Relaxed structures from a DFT study of interstitial Al in HfZrO4 (Cmmm)

They can include metastable forms and reference structures, such as a clean host or a free molecule. Learned potentials proposed many of the starting structures, and made any amorphous part.

A periodic cell (AlHf12O48Zr12, charge +3), relaxed in DD-RSH-CAM:
73
Lattice="6.855 -6.8707 0 -6.855 -6.8707 0 0 0 -9.7154" pbc="T T T"
Hf 3.356 -10.359 -9.678
O -1.35 -10.31 -9.7
Hf -3.381 -10.226 -9.686
Hf -0.092 -6.984 -9.686
O -2.124 -6.899 -9.7
Hf -6.829 -6.85 -9.68
O 4.761 -6.899 -9.641
O -1.38 -3.439 -9.642
O -0.022 -12.461 -8.06
Zr 0.005 -10.365 -8.075
O -3.517 -8.971 -8.105
O 3.327 -8.943 -8.135
O 0.044 -8.238 -8.104
Zr -3.478 -6.844 -8.074
Zr 3.36 -6.816 -8.09
O -0.027 -5.6 -8.104
O -3.452 -4.749 -8.059
O 3.408 -4.738 -8.103
Zr 0.02 -3.523 -8.091
O 0.054 -1.396 -8.136
O -1.344 -10.296 -6.477
O 1.319 -10.327 -6.477
Hf 3.418 -10.227 -6.477
O -4.793 -6.883 -6.477
O -2.13 -6.914 -6.477
Hf -0.036 -6.904 -6.477
O 4.684 -6.894 -6.477
O 2.064 -6.836 -6.477
O 1.316 -3.502 -6.477
O -1.303 -3.444 -6.477
Hf 3.417 -3.434 -6.477
Hf -0.039 -0.113 -6.477
O -0.023 -12.461 -4.894
Zr 0.005 -10.365 -4.88
Zr -3.479 -6.844 -4.88
Zr 3.36 -6.816 -4.864
O -0.027 -5.6 -4.851
O -3.452 -4.749 -4.895
O 3.408 -4.738 -4.851
Zr 0.019 -3.523 -4.864
O -3.517 -8.971 -4.85
O 3.327 -8.943 -4.819
O 0.043 -8.238 -4.85
O 0.054 -1.396 -4.819
Hf 3.355 -10.359 -3.276
O -1.35 -10.31 -3.255
Hf -3.381 -10.225 -3.268
Hf -0.093 -6.984 -3.268
O -2.124 -6.9 -3.254
O 4.76 -6.9 -3.313
Hf -6.83 -6.85 -3.275
O -1.38 -3.439 -3.312
O 1.298 -10.367 -3.224
O -4.772 -6.843 -3.224
O 2.056 -6.589 -2.987
O 1.325 -3.751 -2.985
O -0.084 -12.439 -1.62
Zr -0.033 -10.351 -1.619
O -3.429 -8.968 -1.619
O 3.492 -9.029 -1.619
O -0.044 -8.242 -1.619
Zr 3.706 -7.055 -1.619
Zr -3.44 -6.858 -1.619
O -0.043 -5.561 -1.619
Al 1.69 -5.167 -1.621
O -3.39 -4.769 -1.619
O 3.423 -4.781 -1.62
Zr -0.324 -3.283 -1.619
O -0.112 -1.311 -1.619
O 2.057 -6.591 -0.252
O 1.325 -3.751 -0.254
O 1.299 -10.368 -0.015
O -4.772 -6.843 -0.015

A periodic cell (AlHf12O48Zr12, charge +2, net moment 1 μB), relaxed in DD-RSH-CAM:
73
Lattice="6.855 -6.8707 0 -6.855 -6.8707 0 0 0 -9.7154" pbc="T T T"
Hf 0.027 -13.703 -9.669
Hf 3.355 -10.373 -9.68
O -1.359 -10.327 -9.704
Hf -3.404 -10.243 -9.679
Hf -0.084 -6.968 -9.691
O -2.121 -6.877 -9.706
O 4.764 -6.907 -9.639
Zr -0.015 -10.36 -8.072
O -3.48 -8.961 -8.107
O 3.316 -8.942 -8.139
O 0.04 -8.236 -8.112
Zr -3.467 -6.844 -8.073
Zr 3.367 -6.824 -8.086
O -0.012 -5.615 -8.105
O -3.471 -4.755 -8.052
O 3.423 -4.753 -8.095
Zr 0.044 -3.51 -8.106
O 0.047 -1.365 -8.133
O -0.026 -12.451 -8.049
O -1.342 -10.283 -6.474
O 1.309 -10.321 -6.478
Hf 3.413 -10.223 -6.476
O -4.79 -6.893 -6.474
O -2.126 -6.907 -6.478
Hf -0.035 -6.905 -6.484
O 4.685 -6.904 -6.479
O 2.065 -6.841 -6.474
Hf 3.399 -3.428 -6.476
Hf -0.032 -0.118 -6.473
O -1.369 -3.409 -6.416
O 1.371 -3.448 -6.362
O -0.022 -12.456 -4.894
Zr -0.005 -10.363 -4.88
O 0.042 -8.238 -4.852
Zr -3.469 -6.844 -4.879
Zr 3.371 -6.818 -4.864
O -0.041 -5.61 -4.857
O -3.465 -4.753 -4.89
O 3.449 -4.75 -4.853
Zr -0.036 -3.522 -4.911
O -3.467 -8.958 -4.843
O 3.313 -8.939 -4.811
O 0.034 -1.376 -4.81
Hf 0.026 -13.714 -3.276
Hf 3.363 -10.363 -3.271
O -1.346 -10.317 -3.251
Hf -3.387 -10.231 -3.275
Hf -0.092 -6.982 -3.273
O 4.764 -6.914 -3.31
O -1.389 -3.436 -3.268
O 1.292 -10.359 -3.228
O -4.77 -6.866 -3.23
O -2.124 -6.882 -3.247
O 2.061 -6.598 -3.001
O 1.363 -3.773 -3.002
Al 1.708 -5.159 -1.659
O -0.072 -12.434 -1.619
Zr -0.033 -10.347 -1.617
O -3.427 -8.974 -1.616
O 3.425 -9.025 -1.62
O -0.049 -8.237 -1.622
Zr 3.702 -7.063 -1.616
Zr -3.444 -6.865 -1.619
O -0.028 -5.572 -1.633
O -3.46 -4.784 -1.626
O 3.457 -4.802 -1.636
Zr -0.283 -3.276 -1.588
O -0.088 -1.29 -1.61
O 2.066 -6.598 -0.258
O 1.379 -3.783 -0.333
O 1.278 -10.364 -0.008
O -4.769 -6.857 -0.007
O -1.446 -3.474 0

A periodic cell (AlHf12O48Zr12, charge +1), relaxed in DD-RSH-CAM:
73
Lattice="6.855 -6.8707 0 -6.855 -6.8707 0 0 0 -9.7154" pbc="T T T"
O -2.103 -6.879 -9.712
Hf -0.067 -6.811 -9.692
O 4.752 -6.784 -9.714
O 1.362 -3.208 -9.621
O -1.327 -10.177 -9.533
O 0.094 -12.357 -8.169
O 3.375 -4.831 -8.17
Zr 0.134 -10.233 -8.128
O -3.389 -9.014 -8.064
O 3.507 -9.015 -8.117
O 0.038 -8.135 -8.084
Zr -3.447 -6.95 -8.09
Zr 3.406 -6.943 -8.114
O 0.084 -5.511 -8.141
O -3.449 -4.789 -8.128
Zr 0.047 -3.368 -8.089
O -0.06 -1.267 -8.05
Hf -0.017 -13.601 -6.489
Hf -3.344 -10.384 -6.489
O -1.231 -10.339 -6.489
O 1.414 -10.244 -6.489
O -4.771 -6.875 -6.49
O 2.11 -6.909 -6.489
O -2.09 -6.831 -6.489
Hf 0.006 -6.82 -6.49
O 4.717 -6.826 -6.489
Hf -3.371 -3.485 -6.49
O -1.303 -3.472 -6.489
O 1.373 -3.431 -6.49
Zr 0.132 -10.234 -4.85
O -3.39 -9.013 -4.916
O 3.508 -9.015 -4.861
O 0.039 -8.135 -4.895
Zr -3.449 -6.949 -4.888
Zr 3.406 -6.944 -4.863
O -3.45 -4.789 -4.852
Zr 0.047 -3.368 -4.892
O -0.06 -1.267 -4.928
O 0.094 -12.357 -4.81
O 0.085 -5.511 -4.838
O 3.374 -4.83 -4.81
O -1.329 -10.178 -3.445
O 1.361 -3.207 -3.357
O -4.751 -6.924 -3.253
O -2.104 -6.879 -3.268
Hf -0.068 -6.812 -3.286
O 4.751 -6.782 -3.263
Hf -3.259 -3.516 -3.26
Hf 0.024 -0.069 -3.262
Hf -3.387 -10.324 -3.223
O -1.243 -3.472 -3.23
O 1.369 -10.014 -3.039
O 2.067 -7.165 -3.025
O 0.019 -12.458 -1.632
Zr -0.462 -10.523 -1.632
O -3.334 -8.966 -1.632
O 3.454 -9.014 -1.632
Al 1.724 -8.665 -1.633
O -0.009 -8.221 -1.631
Zr -3.442 -6.895 -1.632
Zr 3.586 -6.394 -1.63
O -0.056 -5.555 -1.633
O -3.377 -4.803 -1.632
O 2.519 -4.645 -1.633
Zr 0.307 -3.507 -1.631
O 0.019 -1.348 -1.632
O 1.37 -10.013 -0.225
O 2.068 -7.162 -0.237
Hf -3.386 -10.324 -0.041
O -4.75 -6.923 -0.011
Hf -3.259 -3.515 -0.004
O -1.244 -3.473 -0.035
Hf 0.024 -0.069 -0.001

A periodic cell (AlHf12O48Zr12, net moment 1 μB), relaxed in DD-RSH-CAM:
73
Lattice="6.855 -6.8707 0 -6.855 -6.8707 0 0 0 -9.7154" pbc="T T T"
O -2.104 -6.871 -9.709
O 4.806 -6.923 -9.694
Hf -0.082 -6.818 -9.692
Hf -3.247 -3.512 -9.714
Hf 0.021 -0.086 -9.714
O 1.376 -3.279 -9.616
O -1.339 -10.219 -9.532
O 0.088 -12.36 -8.167
Zr 3.401 -6.886 -8.171
Zr 0.13 -10.24 -8.134
O -3.384 -9.01 -8.065
O 3.49 -9.011 -8.118
O 0.022 -8.144 -8.087
Zr -3.447 -6.975 -8.089
O 0.101 -5.523 -8.139
O -3.447 -4.781 -8.123
Zr 0.053 -3.375 -8.096
O 3.394 -4.822 -8.035
O -0.011 -1.281 -8.041
Hf -0.024 -13.603 -6.489
Hf -3.339 -10.329 -6.489
O -1.222 -10.322 -6.481
O 1.409 -10.243 -6.489
O -4.766 -6.871 -6.484
O 2.109 -6.922 -6.48
O -2.081 -6.828 -6.487
Hf 0.025 -6.83 -6.486
O 4.734 -6.826 -6.49
Hf -3.376 -3.452 -6.502
O -1.309 -3.47 -6.506
O 1.364 -3.413 -6.483
O -3.383 -8.975 -4.897
O 3.521 -9.007 -4.852
O 0.031 -8.139 -4.888
Zr -3.444 -6.92 -4.884
Zr 3.434 -6.917 -4.873
O -3.451 -4.775 -4.855
Zr 0.031 -3.36 -4.903
O -0.09 -1.26 -4.932
O 0.108 -12.356 -4.813
Zr 0.131 -10.239 -4.847
O 0.083 -5.508 -4.839
O 3.37 -4.813 -4.811
O -1.33 -10.193 -3.443
O 1.344 -3.127 -3.403
O -4.753 -6.905 -3.252
O -2.101 -6.87 -3.261
Hf -0.06 -6.81 -3.286
O 4.768 -6.745 -3.258
Hf -3.254 -3.518 -3.253
Hf 0.007 -0.073 -3.258
Hf -3.403 -10.303 -3.228
O -1.238 -3.485 -3.224
O 1.368 -10.014 -3.042
O 2.048 -7.166 -3.02
O 2.435 -4.585 -1.765
Zr 0.35 -3.517 -1.656
O 0.016 -12.461 -1.624
Zr -0.468 -10.527 -1.629
O -3.339 -8.967 -1.617
O 3.445 -9.027 -1.632
Al 1.719 -8.658 -1.641
O -0.024 -8.228 -1.632
Zr -3.449 -6.919 -1.628
Zr 3.565 -6.347 -1.577
O -0.06 -5.56 -1.627
O -3.377 -4.803 -1.626
O 0.057 -1.359 -1.633
O 1.355 -10.016 -0.223
O 2.044 -7.184 -0.242
Hf 3.467 -3.606 -0.082
O -4.744 -6.917 -0.006
O -1.232 -3.468 -0.038

A periodic cell (AlHf12O48Zr12, charge -1), relaxed in DD-RSH-CAM:
73
Lattice="6.855 -6.8707 0 -6.855 -6.8707 0 0 0 -9.7154" pbc="T T T"
O 1.319 -10.278 -9.711
Hf 3.427 -10.138 -9.678
O 2 -7.035 -9.692
O 4.852 -7.035 -9.694
Hf -0.051 -6.931 -9.714
O -4.765 -6.845 -9.71
O -2.093 -6.845 -9.709
Hf 3.427 -3.566 -9.707
O -1.32 -3.407 -9.712
Hf 0.048 -0.06 -9.713
O -3.428 -8.892 -8.159
Zr 3.426 -6.631 -8.232
O 0.002 -12.429 -8.103
Zr 0.001 -10.332 -8.094
O 3.428 -8.865 -8.082
O -0.047 -8.226 -8.082
Zr -3.429 -6.765 -8.108
O -0.005 -5.559 -8.102
O -3.428 -4.653 -8.093
Zr -0.002 -3.461 -8.094
O 0.045 -1.356 -8.083
O 3.426 -4.636 -7.882
O -1.319 -10.269 -6.456
O 1.325 -10.294 -6.487
Hf 3.427 -10.132 -6.511
Hf -3.428 -10.033 -6.51
Hf -6.816 -6.888 -6.485
O -4.769 -6.852 -6.481
O -2.089 -6.853 -6.481
Hf -0.043 -6.888 -6.484
O 2.068 -6.738 -6.504
O 4.784 -6.736 -6.502
O -1.326 -3.424 -6.486
O 1.317 -3.399 -6.456
Zr 3.425 -6.474 -5.097
O -3.429 -4.76 -5.113
Zr 0.007 -10.335 -4.867
O 3.426 -8.866 -4.869
O -3.428 -8.844 -4.882
O 0.079 -8.239 -4.889
Zr -0.007 -3.464 -4.866
O -0.081 -1.368 -4.889
O -0.009 -12.446 -4.826
Zr -3.429 -6.747 -4.774
O 0.008 -5.575 -4.826
O 3.426 -4.555 -4.835
O 4.674 -7.051 -3.283
O 2.179 -7.05 -3.284
O 1.403 -10.42 -3.232
O -1.3 -10.237 -3.249
Hf -3.428 -9.998 -3.219
Al 3.427 -8.325 -3.235
O -4.863 -7.137 -3.237
O -1.994 -7.136 -3.237
Hf 0.013 -6.975 -3.242
Hf -3.428 -4.092 -3.213
O -1.404 -3.55 -3.232
O 1.3 -3.367 -3.248
Hf -0.016 -0.104 -3.242
O 3.43 -4.604 -1.835
O -0.045 -12.465 -1.651
Zr -3.43 -6.812 -1.669
O 0.044 -5.595 -1.651
Zr 0.005 -10.357 -1.615
O 3.426 -8.95 -1.647
O 0.025 -8.262 -1.612
Zr -0.007 -3.486 -1.615
O -0.027 -1.392 -1.612
O -3.429 -8.932 -1.52
Zr 3.426 -6.503 -1.33
O -3.427 -4.806 -1.326
O -1.326 -10.399 -0.009
O 1.324 -3.53 -0.009

A periodic cell (AlHf12O48Zr12, charge +2, net moment 1 μB), relaxed in DD-RSH-CAM:
73
Lattice="6.855 -6.8707 0 -6.855 -6.8707 0 0 0 -9.7154" pbc="T T T"
Hf 3.37 -10.357 -9.685
O -1.343 -10.303 -9.703
Hf -3.38 -10.228 -9.68
Hf -0.097 -6.991 -9.68
O -2.125 -6.895 -9.709
Hf -6.83 -6.849 -9.68
O -1.385 -3.434 -9.686
O 4.763 -6.922 -9.646
O -0.024 -12.457 -8.065
Zr 0.003 -10.363 -8.075
O -3.472 -8.962 -8.109
O 3.312 -8.938 -8.141
O 0.046 -8.238 -8.098
Zr -3.475 -6.845 -8.074
Zr 3.369 -6.819 -8.091
O -0.047 -5.613 -8.104
O -3.46 -4.755 -8.07
O 3.454 -4.749 -8.105
Zr -0.026 -3.523 -8.057
O 0.042 -1.38 -8.145
O 1.367 -3.469 -6.592
O -1.34 -10.288 -6.482
O 1.311 -10.326 -6.477
Hf 3.426 -10.228 -6.478
O -4.79 -6.891 -6.481
O -2.126 -6.906 -6.477
Hf -0.036 -6.895 -6.468
O 4.687 -6.908 -6.476
O 2.065 -6.834 -6.483
O -1.36 -3.414 -6.545
Hf 3.394 -3.436 -6.476
Hf -0.041 -0.114 -6.484
O -0.027 -12.451 -4.906
Zr -0.011 -10.357 -4.886
Zr -3.469 -6.846 -4.882
Zr 3.359 -6.826 -4.867
O -3.469 -4.758 -4.903
O 3.429 -4.756 -4.856
O -3.483 -8.964 -4.846
O 3.315 -8.943 -4.817
O 0.044 -8.237 -4.842
O -0.012 -5.614 -4.847
Zr 0.05 -3.504 -4.841
O 0.051 -1.363 -4.821
Hf 0.027 -13.7 -3.283
Hf 3.357 -10.372 -3.273
O -1.359 -10.321 -3.25
Hf -3.4 -10.246 -3.276
Hf -0.085 -6.966 -3.268
O 4.764 -6.909 -3.317
O 1.281 -10.376 -3.23
O -2.121 -6.884 -3.247
O -4.771 -6.848 -3.232
O -1.448 -3.485 -3.24
O 2.068 -6.598 -2.984
O 1.382 -3.781 -2.902
Zr -0.275 -3.279 -1.661
O -0.087 -12.435 -1.618
Zr -0.031 -10.346 -1.62
O -3.431 -8.973 -1.624
O 3.427 -9.021 -1.623
O -0.045 -8.239 -1.621
Zr 3.709 -7.061 -1.627
Zr -3.444 -6.865 -1.622
O -0.022 -5.575 -1.603
Al 1.713 -5.169 -1.564
O -3.451 -4.785 -1.61
O 3.457 -4.804 -1.6
O -0.095 -1.293 -1.632
O 2.059 -6.593 -0.237
O 1.366 -3.773 -0.227
O 1.295 -10.364 -0.014
O -4.773 -6.866 -0.01
